Relaxed structures: Ba4Au2AsP

In Ba4Au2AsP, every As atom was replaced by Sb or Bi. Each began in the structure of Ba4Au2AsP, and the atoms and the lattice relaxed within its symmetry.

Ba4Au2SbP (P2/m), relaxed in r2SCAN (VASP):
{"group": "P2/m", "cell": {"a": 7.974, "b": 4.911, "c": 8.533, "beta": 110.91}, "sites": [["Au", "1a", 0, 0, 0], ["Au", "1f", 0, 0.5, 0.5], ["Ba", "2m", 0.2666, 0, 0.7401], ["Ba", "2n", 0.2702, 0.5, 0.2691], ["P", "1g", 0.5, 0, 0.5], ["Sb", "1e", 0.5, 0.5, 0]]}

Ba4Au2BiP (Pmmm), relaxed in PBEsol (VASP):
{"group": "Pmmm", "cell": {"a": 5.605, "b": 5.632, "c": 7.968}, "sites": [["Au", "1a", 0, 0, 0], ["Au", "1h", 0.5, 0.5, 0.5], ["Ba", "2r", 0, 0.5, 0.2649], ["Ba", "2s", 0.5, 0, 0.2646], ["Bi", "1f", 0.5, 0.5, 0], ["P", "1c", 0, 0, 0.5]]}

Ba4Au2BiP (started in Pmmm), relaxed in r2SCAN (VASP):
{"group": "P2/m", "cell": {"a": 5.714, "b": 5.738, "c": 8.118, "beta": 90.01}, "sites": [["Au", "1a", 0, 0, 0], ["Au", "1h", 0.5, 0.5, 0.5], ["Ba", "2m", 0.4996, 0, 0.2631], ["Ba", "2n", 0.0001, 0.5, 0.7365], ["Bi", "1e", 0.5, 0.5, 0], ["P", "1c", 0, 0, 0.5]]}

Ba4Au2SbP (P2/m), held on the lattice of Ba4Au2AsP, relaxed in PBEsol (VASP):
{"group": "P2/m", "cell": {"a": 7.874, "b": 4.694, "c": 8.132, "beta": 110.15}, "sites": [["Au", "1a", 0, 0, 0], ["Au", "1f", 0, 0.5, 0.5], ["Ba", "2m", 0.2592, 0, 0.7373], ["Ba", "2n", 0.2655, 0.5, 0.2686], ["P", "1g", 0.5, 0, 0.5], ["Sb", "1e", 0.5, 0.5, 0]]}

Ba4Au2SbP (P2/m), held on the lattice of Ba4Au2AsP, relaxed in r2SCAN (VASP):
{"group": "P2/m", "cell": {"a": 8.093, "b": 4.758, "c": 8.243, "beta": 109.85}, "sites": [["Au", "1a", 0, 0, 0], ["Au", "1f", 0, 0.5, 0.5], ["Ba", "2m", 0.2644, 0, 0.7395], ["Ba", "2n", 0.2706, 0.5, 0.27], ["P", "1g", 0.5, 0, 0.5], ["Sb", "1e", 0.5, 0.5, 0]]}
